Orthorhombic Ba4Cd3Mn2As6 from first principles

The starting structure is that of Li2Ba4Cd3As6 (Cmcm), with Li replaced by Mn.

Method
VASP relaxed the atoms and the lattice in PBE, with PBE PAW potentials (Mn_pv, As, Cd, Ba_sv_GW), a 520 eV cutoff, Gaussian smearing of 0.1 eV and 6×6×2 k-points along the computed cell's own vectors. The spins are collinear and spin–orbit coupling is left out, so no moment has an orbital part. An atom's moment is the part within a sphere round it, so the atoms' moments needn't add up to the cell's. In a test, such moments on V to Ni lay typically 0.2 to 0.4 μB from measured ordered moments. In a test, a search of spin orders like the one below ended with antiparallel spins for three in four known antiferromagnets, and with parallel ones for seven in eight ferromagnets.

Computing times, on virtual CPUs of a shared Intel Xeon server
Method | k-points | Work | Runs | Total CPU time
PBE (VASP) | 6×6×2 | 1 cell of 30 atoms, relaxed | 14 | 59 h
A total includes any relaxation, mostly from another method's geometry, and further runs for band edges, spin states, other properties or references, whose cells and meshes can differ.

The PBE formation energy is against the pure elements, each relaxed by the same method, and has no fitted corrections. In a test on known compounds, such values lay typically 0.05 eV per atom from measured enthalpies, and over 0.18 in one case of ten. It doesn't show whether the crystal is stable against other compounds.

Structure
The crystal is orthorhombic, Cmcm (No. 63), with a = 4.638 Å, b = 21.120 Å, c = 17.049 Å. These and the sites are of the conventional cell, and the computed one has 30 atoms.

Element | Site | Position | Spin moment in PBE (μB)
Mn | 4c | 0, 0.1472, 1/4 | 4.00
Mn | 4c | 0, 0.4378, 1/4 | −3.83
As | 8f | 0, 0.2173, 0.1267 | 0.01
As | 8f | 0, 0.4273, 0.0150 | −0.06
As | 4c | 0, 0.5671, 1/4 | 0.03
As | 4c | 0, 0.1029, 3/4 | −0.01
Cd | 8f | 0, 0.6490, 0.1135 | 0.00
Cd | 4c | 0, 0.3017, 1/4 | 0.03
Ba | 8f | 0, 0.0170, 0.1124 | 0.00
Ba | 8f | 0, 0.1733, 0.5705 | 0.00

Results
Net spin moment of the 30-atom cell: PBE gives 0.25 μB
Formation energy: PBE gives −0.626 eV/atom
Volume: PBE gives 27.83 Å³ per atom

In PBE the state given has antiparallel spins that don't cancel, and no gap or one of under 0.1 eV. Its spins started with sizes of 4 μB on Mn. The crystal was first relaxed from a start with parallel spins, and two other patterns of signs were then tried at that geometry. The lower lay 44 meV per atom of Mn below the first state, so it was relaxed in its turn and is the one given. The first had parallel spins, with a net moment of 17.37 μB for this cell. An order that wasn't tried may lie lower. The relaxation kept the symmetry of the atoms and their starting spins. Any distortions of under 0.02 Å were then averaged out.